Relaxed structures: CuGaTe2

Biaxial strain was applied to CuGaTe2 in the (001) plane. Positive strain is tensile. Indices refer to the conventional cell of the ordered crystal (Pm). The atoms and the rest of the lattice relaxed, so that the only stress is the imposed one.

CuGaTe2 (Pm), relaxed in r2SCAN+D3(BJ) (VASP):
{"group": "Pm", "cell": {"a": 4.149, "b": 4.12, "c": 6.082, "beta": 92.04}, "sites": [["Cu", "1a", 0.9695, 0, 0.9963], ["Ga", "1b", 0.5725, 0.5, 0.0028], ["Te", "1a", 0.4977, 0, 0.2766], ["Te", "1b", 0.0709, 0.5, 0.7267]]}

CuGaTe2 (Pm), -1.6% biaxial strain in the (001) plane, relaxed in r2SCAN+D3(BJ) (VASP):
{"group": "Pm", "cell": {"a": 4.082, "b": 4.054, "c": 6.186, "beta": 91.91}, "sites": [["Cu", "1a", 0.974, 0, 0.997], ["Ga", "1b", 0.5684, 0.5, 0.0023], ["Te", "1a", 0.5001, 0, 0.2766], ["Te", "1b", 0.0681, 0.5, 0.7264]]}

CuGaTe2 (Pm), -1.6% biaxial strain in the (001) plane, relaxed in rev-vdW-DF2 (VASP):
{"group": "Pm", "cell": {"a": 4.124, "b": 4.086, "c": 6.056, "beta": 92.1}, "sites": [["Cu", "1a", 0.9751, 0, 0.9984], ["Ga", "1b", 0.5693, 0.5, 0.0016], ["Te", "1a", 0.4971, 0, 0.2866], ["Te", "1b", 0.069, 0.5, 0.7157]]}

CuGaTe2 (Pm), -0.8% biaxial strain in the (001) plane, relaxed in r2SCAN+D3(BJ) (VASP):
{"group": "Pm", "cell": {"a": 4.116, "b": 4.087, "c": 6.133, "beta": 91.97}, "sites": [["Cu", "1a", 0.9721, 0, 0.9966], ["Ga", "1b", 0.57, 0.5, 0.0026], ["Te", "1a", 0.4991, 0, 0.2767], ["Te", "1b", 0.0693, 0.5, 0.7265]]}

CuGaTe2 (Pm), -0.8% biaxial strain in the (001) plane, relaxed in rev-vdW-DF2 (VASP):
{"group": "Pm", "cell": {"a": 4.158, "b": 4.12, "c": 5.999, "beta": 92.18}, "sites": [["Cu", "1a", 0.9727, 0, 0.998], ["Ga", "1b", 0.5717, 0.5, 0.0019], ["Te", "1a", 0.4957, 0, 0.2869], ["Te", "1b", 0.0705, 0.5, 0.7157]]}

CuGaTe2 (Pm), +0.8% biaxial strain in the (001) plane, relaxed in r2SCAN+D3(BJ) (VASP):
{"group": "Pm", "cell": {"a": 4.182, "b": 4.153, "c": 6.022, "beta": 92.11}, "sites": [["Cu", "1a", 0.9665, 0, 0.9958], ["Ga", "1b", 0.575, 0.5, 0.003], ["Te", "1a", 0.4964, 0, 0.2771], ["Te", "1b", 0.0727, 0.5, 0.7265]]}

CuGaTe2 (Pm), +0.8% biaxial strain in the (001) plane, relaxed in rev-vdW-DF2 (VASP):
{"group": "Pm", "cell": {"a": 4.225, "b": 4.186, "c": 5.876, "beta": 92.28}, "sites": [["Cu", "1a", 0.9693, 0, 0.9972], ["Ga", "1b", 0.5754, 0.5, 0.0023], ["Te", "1a", 0.4932, 0, 0.2879], ["Te", "1b", 0.0728, 0.5, 0.715]]}

CuGaTe2 (Pm), +1.6% biaxial strain in the (001) plane, relaxed in r2SCAN+D3(BJ) (VASP):
{"group": "Pm", "cell": {"a": 4.215, "b": 4.186, "c": 5.957, "beta": 92.14}, "sites": [["Cu", "1a", 0.9655, 0, 0.9956], ["Ga", "1b", 0.5761, 0.5, 0.003], ["Te", "1a", 0.4958, 0, 0.2778], ["Te", "1b", 0.0732, 0.5, 0.726]]}

CuGaTe2 (Pm), +1.6% biaxial strain in the (001) plane, relaxed in rev-vdW-DF2 (VASP):
{"group": "Pm", "cell": {"a": 4.258, "b": 4.219, "c": 5.815, "beta": 92.31}, "sites": [["Cu", "1a", 0.9679, 0, 0.9968], ["Ga", "1b", 0.577, 0.5, 0.0026], ["Te", "1a", 0.4921, 0, 0.2884], ["Te", "1b", 0.0736, 0.5, 0.7146]]}

CuGaTe2 (Pm), +1.6% biaxial strain in the (001) plane, other dimensions held, relaxed in r2SCAN+D3(BJ) (VASP):
{"group": "Pm", "cell": {"a": 4.215, "b": 4.186, "c": 6.082, "beta": 92.08}, "sites": [["Cu", "1a", 0.9651, 0, 0.995], ["Ga", "1b", 0.5755, 0.5, 0.0034], ["Te", "1a", 0.4963, 0, 0.273], ["Te", "1b", 0.0737, 0.5, 0.7311]]}

CuGaTe2 (Pm), +1.6% biaxial strain in the (001) plane, other dimensions held, relaxed in rev-vdW-DF2 (VASP):
{"group": "Pm", "cell": {"a": 4.258, "b": 4.219, "c": 5.939, "beta": 92.26}, "sites": [["Cu", "1a", 0.968, 0, 0.9965], ["Ga", "1b", 0.576, 0.5, 0.0026], ["Te", "1a", 0.493, 0, 0.2833], ["Te", "1b", 0.0735, 0.5, 0.72]]}
